Relaxed structures: Cd2Zn2SiGeS8

In Cd2Zn2SiGeS8, one Ge atom in 4 was replaced by Al or Sb. All runs used one cell of 56 atoms, in which the atoms and the lattice relaxed.

Al substituting for Ge in Cd2Zn2SiGeS8 (C2/m), 1 in 4, relaxed in PBE:
{"group": "C2/m", "cell": {"a": 14.673, "b": 14.585, "c": 12.872, "beta": 124.37}, "sites": [["Al", "2a", 0, 0, 0], ["Cd", "4i", 0.199, 0, 0.6449], ["Cd", "4i", 0.2012, 0.5, 0.645], ["Cd", "8j", 0.1993, 0.2489, 0.1429], ["Ge", "2b", 0, 0.5, 0], ["Ge", "4h", 0, 0.2491, 0.5], ["S", "4i", 0.0958, 0, 0.2235], ["S", "4i", 0.0964, 0.5, 0.225], ["S", "4i", 0.13, 0.5, 0.781], ["S", "4i", 0.1308, 0, 0.7827], ["S", "8j", 0.0955, 0.249, 0.7244], ["S", "8j", 0.127, 0.3888, 0.9956], ["S", "8j", 0.1277, 0.3613, 0.4956], ["S", "8j", 0.128, 0.1386, 0.4961], ["S", "8j", 0.1287, 0.1109, 0.9965], ["S", "8j", 0.131, 0.2499, 0.2819], ["Si", "4f", 0.25, 0.25, 0.5], ["Si", "4i", 0.2485, 0, 0.001], ["Zn", "8j", 0, 0.1242, 0.7535], ["Zn", "8j", 0.0005, 0.3747, 0.7509]]}

Sb substituting for Ge in Cd2Zn2SiGeS8 (C2/m), 1 in 4, spin-polarized, relaxed in PBE:
{"group": "C2/m", "cell": {"a": 14.798, "b": 14.739, "c": 12.893, "beta": 124.76}, "sites": [["Cd", "4i", 0.1965, 0.5, 0.6443], ["Cd", "4i", 0.1998, 0, 0.6438], ["Cd", "8j", 0.2005, 0.252, 0.1478], ["Ge", "2b", 0, 0.5, 0], ["Ge", "4h", 0, 0.2519, 0.5], ["S", "4i", 0.0965, 0.5, 0.2259], ["S", "4i", 0.1009, 0, 0.2429], ["S", "4i", 0.1286, 0.5, 0.7819], ["S", "4i", 0.131, 0, 0.7807], ["S", "8j", 0.0957, 0.251, 0.7237], ["S", "8j", 0.1266, 0.3893, 0.9966], ["S", "8j", 0.1279, 0.3612, 0.4961], ["S", "8j", 0.1286, 0.14, 0.4981], ["S", "8j", 0.1293, 0.2495, 0.282], ["S", "8j", 0.1365, 0.1154, 0.9941], ["Sb", "2a", 0, 0, 0], ["Si", "4f", 0.25, 0.25, 0.5], ["Si", "4i", 0.2461, 0.5, 0.001], ["Zn", "8j", 0.0003, 0.1248, 0.2574], ["Zn", "8j", 0.002, 0.3757, 0.2523]]}
